Relaxed structures: YFe3

Biaxial strain was applied to YFe3 in the (0001) plane. Positive strain is tensile. The atoms and the rest of the lattice relaxed, so that the only stress is the imposed one.

YFe3 (R-3m), -2.4% biaxial strain in the (0001) plane, spin-polarized, relaxed in PBE (VASP):
{"group": "R-3m", "cell": {"a": 4.968, "c": 24.654}, "sites": [["Fe", "3b", 0, 0, 0.5], ["Fe", "6c", 0, 0, 0.3324], ["Fe", "18h", 0.0005, 0.5003, 0.0812], ["Y", "3a", 0, 0, 0], ["Y", "6c", 0, 0, 0.1416]]}

YFe3 (R-3m), -2.4% biaxial strain in the (0001) plane, spin-polarized, relaxed in r2SCAN (VASP):
{"group": "R-3m", "cell": {"a": 5.063, "c": 24.726}, "sites": [["Fe", "3b", 0, 0, 0.5], ["Fe", "6c", 0, 0, 0.3326], ["Fe", "18h", 0.0022, 0.5011, 0.0803], ["Y", "3a", 0, 0, 0], ["Y", "6c", 0, 0, 0.1418]]}

YFe3 (R-3m), -2.4% biaxial strain in the (0001) plane, other dimensions held, spin-polarized, relaxed in PBE (VASP):
{"group": "R-3m", "cell": {"a": 4.968, "c": 24.259}, "sites": [["Fe", "3b", 0, 0, 0.5], ["Fe", "6c", 0, 0, 0.3326], ["Fe", "18h", 0, 0.5, 0.0813], ["Y", "3a", 0, 0, 0], ["Y", "6c", 0, 0, 0.1418]]}
